Relaxed structures: SnPb3Se4

The amount of Cl in SnPb3Se4 was varied, by putting it in place of one Se atom (next to 6 Pb) in cells of 32, 16 and 8 atoms. In each cell the atoms and the lattice relaxed.

Cl substituting for Se (next to 6 Pb) in SnPb3Se4 (Pm-3m), 6.25% Cl, relaxed in PBEsol:
{"group": "Im-3m", "cell": {"a": 12.148}, "sites": [["Cl", "2a", 0, 0, 0], ["Pb", "12d", 0, 0.25, 0.5], ["Pb", "12e", 0, 0, 0.2562], ["Se", "6b", 0, 0, 0.5], ["Se", "24h", 0, 0.2497, 0.2497], ["Sn", "8c", 0.25, 0.25, 0.25]]}

Cl substituting for Se (next to 6 Pb) in SnPb3Se4 (Pm-3m), 12.5% Cl, relaxed in PBEsol:
{"group": "Fm-3m", "cell": {"a": 12.154}, "sites": [["Cl", "4a", 0, 0, 0], ["Pb", "24e", 0, 0, 0.2534], ["Se", "4b", 0, 0, 0.5], ["Se", "24d", 0, 0.25, 0.25], ["Sn", "8c", 0.25, 0.25, 0.25]]}

Cl substituting for Se (next to 6 Pb) in SnPb3Se4 (Pm-3m), 25% Cl, relaxed in PBEsol:
{"group": "Pm-3m", "cell": {"a": 6.082}, "sites": [["Cl", "1a", 0, 0, 0], ["Pb", "3d", 0, 0, 0.5], ["Se", "3c", 0, 0.5, 0.5], ["Sn", "1b", 0.5, 0.5, 0.5]]}
